Monoclinic Al6AsSb5 from first principles

The starting structure is that of AlSb (F-43m), with 1/6 of the Sb replaced by As in one ordered arrangement.

Method
We optimised the atoms and lattice with plane-wave HSE06 in our DFT code, keeping the symmetry. For comparison we relaxed it with r2SCAN (our DFT code) and the machine-learned potential PET-MAD-S 1.6.

Computing times, on virtual CPUs of a shared AMD EPYC server
Method | k-points | One run
HSE06 (our DFT code) | 5×5×3 | 77 s on 4 CPUs
HSE06 (VASP) | 3×3×2 | not given
r2SCAN (our DFT code) | 5×5×3 | 97 s on 1 CPU
mBEEF (VASP) | 5×5×3 | not given
TPSS (VASP) | 5×5×3 | not given
HSE12 (our DFT code) | 3×3×2 | 2 min on 1 CPU
PET-MAD-S 1.6 | n/a | under 1 s on 1 CPU
One run is the wall time to compute the 12-atom cell from scratch, at fixed geometry with those k-points, plus any analysis of its bands, orbitals and charges, which differs between methods. Semilocal runs correct the energies, forces and stresses of HSE06 (VASP) and HSE12 (our DFT code) for a coarse k-mesh, and a single run's time leaves them out.

Spin-orbit coupling is left out of the properties listed below, though the crystal holds Sb. The hardness isn't simulated, but is estimated as 0.151 times the shear modulus, by Teter's empirical rule. In tests on known covalent crystals, that was typically within 20% of the measured hardness, and at times 50% off. It leaves out the hardening of real samples by alloying, dopants and other defects.

Structure
Monoclinic, C2 (No. 5), with a = 13.606 Å, b = 6.081 Å, c = 8.616 Å, β = 108.4°
Al 4c (0.4990, 0.488, 0.238), 4c (0.1657, 0.496, 0.584), 4c (0.1585, 0.516, 0.078)
As 2a (0, 0.751, 0)
Sb 4c (1/3, 0.750, 0.162), 4c (0.1651, 0.250, 0.328), 2b (0, 0.751, 1/2)

Properties
Property | HSE06 | r2SCAN | PET-MAD-S 1.6
Band gap (eV) | 1.70 | 1.44 | n/a
Formation energy (eV/atom) | −0.332 | −0.317 | −0.308
Volume per atom (Å³) | 28.18 | 28.27 | 28.35
Bulk modulus (GPa) | n/a | n/a | 53
Vickers hardness estimate (GPa) | n/a | n/a | 4.4
Harmonic-mean hole mass (m_e) | n/a | 0.21 | n/a

In HSE06 the gap is direct; the valence edge is mainly Sb p. PBEsol in our DFT code disagrees on the formation energy, giving −0.163 eV/atom.

Stability
At 0 K, PBEsol in our DFT code finds no imaginary vibration at the zone centre.